Relaxed structures: TiRh2Ni

In TiRh2Ni, a fraction x of the Ni atoms was replaced by Pd. Every composition used one cell of 16 atoms with 4 of these sites, and the atoms and the lattice relaxed.

TiRh2Ni (P4/mmm), relaxed in PBEsol (VASP):
{"group": "P4/mmm", "cell": {"a": 3.794, "c": 3.592}, "sites": [["Ni", "1c", 0.5, 0.5, 0], ["Rh", "2e", 0, 0.5, 0.5], ["Ti", "1a", 0, 0, 0]]}

Ti4Rh8Ni3Pd (I4/mmm), relaxed in PBEsol (VASP):
{"group": "I4/mmm", "cell": {"a": 7.617, "c": 7.272}, "sites": [["Ni", "2b", 0, 0, 0.5], ["Ni", "4c", 0, 0.5, 0], ["Pd", "2a", 0, 0, 0], ["Rh", "16n", 0, 0.2525, 0.255], ["Ti", "8h", 0.2482, 0.2482, 0.5]]}

Ti2Rh4NiPd (Cmmm), relaxed in r2SCAN (VASP):
{"group": "Cmmm", "cell": {"a": 7.39, "b": 7.738, "c": 3.839}, "sites": [["Ni", "2d", 0, 0, 0.5], ["Pd", "2c", 0, 0.5, 0.5], ["Rh", "4f", 0.25, 0.25, 0.5], ["Rh", "4g", 0.2396, 0, 0], ["Ti", "4i", 0, 0.2452, 0]]}

Ti4Rh8NiPd3 (I4/mmm), relaxed in PBEsol (VASP):
{"group": "I4/mmm", "cell": {"a": 7.674, "c": 7.432}, "sites": [["Ni", "2a", 0, 0, 0], ["Pd", "2b", 0, 0, 0.5], ["Pd", "4c", 0, 0.5, 0], ["Rh", "16n", 0, 0.2474, 0.2457], ["Ti", "8h", 0.2469, 0.2469, 0]]}

TiRh2Pd (P4/mmm), relaxed in PBEsol (VASP):
{"group": "P4/mmm", "cell": {"a": 3.852, "c": 3.749}, "sites": [["Pd", "1c", 0.5, 0.5, 0], ["Rh", "2e", 0, 0.5, 0.5], ["Ti", "1a", 0, 0, 0]]}
